Relaxed structures: MgLaAu4Zn2

Films of MgLaAu4Zn2 with (10-10) faces were cut to different thicknesses. Each has the bulk's composition, and bare surfaces. Indices refer to the conventional cell of the ordered crystal (R-3m). The in-plane lattice was held at the bulk's, and all atoms relaxed.

The (10-10) surface of MgLaAu4Zn2 (R-3m), 3.9 Å film, relaxed in r2SCAN:
24
Lattice="4.481 0 0 0 26.9544 0 0 0 15.5748" pbc="T T F"
Au 2.241 3.335 5.578
Au 2.241 8.585 5.808
Zn 2.241 11.151 6.248
Au 2.241 22.456 6.275
Mg 2.241 5.954 6.547
Au 2.241 13.883 6.988
Zn 0 3.467 7.061
Au 0 12.094 7.25
La 2.241 1.147 7.581
La 0 8.985 7.787
Au 0 18.96 7.806
Zn 2.241 20.304 7.791
Mg 0 22.462 7.787
Zn 2.241 24.62 7.784
Au 0 25.964 7.769
La 2.241 16.822 7.994
Au 0 5.876 8.325
Zn 0 14.503 8.514
Au 2.241 4.087 8.587
Mg 2.241 12.016 9.027
Zn 2.241 6.819 9.327
Au 2.241 22.468 9.3
Au 2.241 9.384 9.767
Au 2.241 14.635 9.996

The (10-10) surface of MgLaAu4Zn2 (R-3m), 3.9 Å film, relaxed in PBEsol:
24
Lattice="4.4596 0 0 0 26.4894 0 0 0 15.5748" pbc="T T F"
Au 2.23 3.194 5.576
Au 2.23 8.445 5.832
Zn 2.23 10.969 6.322
Au 2.23 22.091 6.273
Mg 2.23 5.828 6.491
Zn 0 3.369 7.008
Au 2.23 13.663 7.046
Au 0 11.93 7.27
La 2.23 1.09 7.603
La 0 8.83 7.787
Au 0 18.652 7.783
Zn 2.23 19.95 7.759
Mg 0 22.074 7.787
Zn 2.23 24.199 7.816
Au 0 25.497 7.792
La 2.23 16.569 7.972
Au 0 5.73 8.304
Au 2.23 3.997 8.529
Zn 0 14.29 8.566
Mg 2.23 11.831 9.084
Zn 2.23 6.691 9.253
Au 2.23 22.058 9.302
Au 2.23 9.214 9.743
Au 2.23 14.466 9.999

The (10-10) surface of MgLaAu4Zn2 (R-3m), 5.1 Å film, relaxed in r2SCAN:
32
Lattice="4.481 0 0 0 26.9544 0 0 0 16.8622" pbc="T T F"
Au 2.241 0.333 6.436
Au 2.241 21.397 6.644
La 2.241 17.888 6.804
Zn 0 1.405 6.905
Au 0 4.902 6.955
Au 2.241 14.248 7.012
Zn 2.241 24.302 6.962
Au 0 25.559 7.082
Zn 2.241 11.281 7.195
Mg 2.241 3.286 7.283
Au 0 12.534 7.286
Mg 0 22.699 7.256
La 0 8.864 7.603
Au 0 19.731 7.55
Au 2.241 6.471 7.652
Zn 0 15.389 7.674
Au 0 2.514 9.21
Zn 2.241 20.55 9.188
La 2.241 0.121 9.26
Au 2.241 16.209 9.312
Mg 0 5.699 9.579
Mg 2.241 13.24 9.606
Au 2.241 23.405 9.576
Zn 0 24.658 9.668
Au 2.241 10.38 9.78
Au 2.241 4.083 9.907
Zn 0 11.637 9.9
Au 0 21.691 9.851
Zn 2.241 7.58 9.958
La 0 18.051 10.058
Au 0 14.543 10.218
Au 0 8.652 10.426

The (10-10) surface of MgLaAu4Zn2 (R-3m), 5.1 Å film, relaxed in PBEsol:
32
Lattice="4.4596 0 0 0 26.4894 0 0 0 16.8622" pbc="T T F"
Au 2.23 0.329 6.362
Au 2.23 21.002 6.646
Zn 0 1.412 6.838
La 2.23 17.578 6.807
Zn 2.23 23.89 6.945
Au 0 4.853 6.978
Au 2.23 14.047 7.007
Au 0 25.158 7.078
Mg 2.23 3.249 7.233
Zn 2.23 11.119 7.251
Au 0 12.374 7.347
Mg 0 22.308 7.273
Au 0 19.39 7.555
Au 2.23 6.338 7.719
La 0 8.691 7.698
Zn 0 15.18 7.693
Au 0 2.491 9.143
La 2.23 0.139 9.164
Zn 2.23 20.139 9.169
Au 2.23 15.929 9.307
Au 2.23 22.945 9.516
Mg 0 5.58 9.629
Mg 2.23 13.011 9.589
Zn 0 24.2 9.611
Au 2.23 10.161 9.784
Au 2.23 3.977 9.884
Zn 0 11.429 9.917
Au 0 21.272 9.855
Zn 2.23 7.418 10.024
La 0 17.741 10.055
Au 0 14.318 10.216
Au 0 8.501 10.5

The (10-10) surface of MgLaAu4Zn2 (R-3m), 6.4 Å film, relaxed in r2SCAN:
40
Lattice="4.481 0 0 0 26.9544 0 0 0 18.1496" pbc="T T F"
Au 2.241 6.611 6.031
Mg 2.241 3.778 6.054
Au 2.241 0.966 6.185
Zn 2.241 12.651 6.533
Zn 2.241 24.767 6.73
Au 0 26.179 6.843
Au 2.241 15.237 7.024
Zn 0 2.035 7.095
Au 2.241 22.022 7.185
La 0 8.355 7.264
Au 0 4.675 7.413
La 2.241 18.567 7.45
Au 0 12.01 7.673
Mg 0 23.494 7.916
Zn 0 16.051 8.073
Au 2.241 10.244 8.3
Au 0 20.434 8.329
Zn 2.241 5.883 8.478
Au 2.241 3.043 8.671
La 2.241 0 9.075
Mg 2.241 13.477 9.075
Au 2.241 23.912 9.479
Zn 2.241 21.071 9.671
Au 0 6.52 9.821
Au 2.241 16.71 9.85
Zn 0 10.904 10.076
Mg 0 3.46 10.233
Au 0 14.944 10.477
La 2.241 8.388 10.699
Au 0 22.28 10.736
La 0 18.599 10.886
Au 2.241 4.932 10.965
Au 2.241 11.718 11.126
Zn 0 24.92 11.055
Au 0 0.776 11.307
Zn 2.241 2.188 11.419
Zn 2.241 14.304 11.617
Au 2.241 25.988 11.964
Au 2.241 20.343 12.119
Mg 2.241 23.177 12.096

The (10-10) surface of MgLaAu4Zn2 (R-3m), 6.4 Å film, relaxed in PBEsol:
40
Lattice="4.4596 0 0 0 26.4894 0 0 0 18.1496" pbc="T T F"
Mg 2.23 3.76 6.02
Au 2.23 6.548 6.073
Au 2.23 0.952 6.236
Zn 2.23 12.448 6.531
Zn 2.23 24.356 6.741
Au 0 25.754 6.872
Au 2.23 15.02 7.02
Zn 0 2.03 7.189
Au 2.23 21.645 7.204
La 0 8.24 7.331
Au 0 4.697 7.4
La 2.23 18.257 7.426
Au 0 11.834 7.674
Mg 0 23.102 7.956
Zn 0 15.812 8.097
Au 0 20.094 8.283
Au 2.23 10.129 8.361
Zn 2.23 5.838 8.504
Au 2.23 3.031 8.612
La 2.23 0 9.075
Mg 2.23 13.245 9.075
Au 2.23 23.458 9.538
Zn 2.23 20.651 9.645
Au 2.23 16.36 9.788
Au 0 6.395 9.867
Zn 0 10.677 10.053
Mg 0 3.387 10.194
Au 0 14.655 10.475
La 2.23 8.232 10.723
Au 0 21.792 10.75
La 0 18.249 10.819
Au 2.23 4.845 10.946
Zn 0 24.459 10.961
Au 2.23 11.47 11.13
Au 0 0.736 11.277
Zn 2.23 2.134 11.409
Zn 2.23 14.042 11.619
Au 2.23 25.537 11.914
Au 2.23 19.941 12.076
Mg 2.23 22.729 12.129
